Relaxed structures: CdHgPCl

In CdHgPCl, every P atom was replaced by As or Sb. Each began in the structure of CdHgPCl, and the atoms and the lattice relaxed within its symmetry.

CdHgAsCl (P3m1), unstable to distortion according to a learned potential, relaxed in PBE (Quantum ESPRESSO):
{"group": "P3m1", "cell": {"a": 4.546, "c": 7.1}, "sites": [["As", "1b", "1/3", "2/3", 0.4035], ["Cd", "1c", "2/3", "1/3", 0.4507], ["Cl", "1c", "2/3", "1/3", 0.8496], ["Hg", "1b", "1/3", "2/3", 0.0463]]}

CdHgAsCl (P3m1), held on the lattice of CdHgPCl, relaxed in PBE (Quantum ESPRESSO):
{"group": "P3m1", "cell": {"a": 4.388, "c": 7.095}, "sites": [["As", "1b", "1/3", "2/3", 0.4007], ["Cd", "1c", "2/3", "1/3", 0.4566], ["Cl", "1c", "2/3", "1/3", 0.8477], ["Hg", "1b", "1/3", "2/3", 0.045]]}
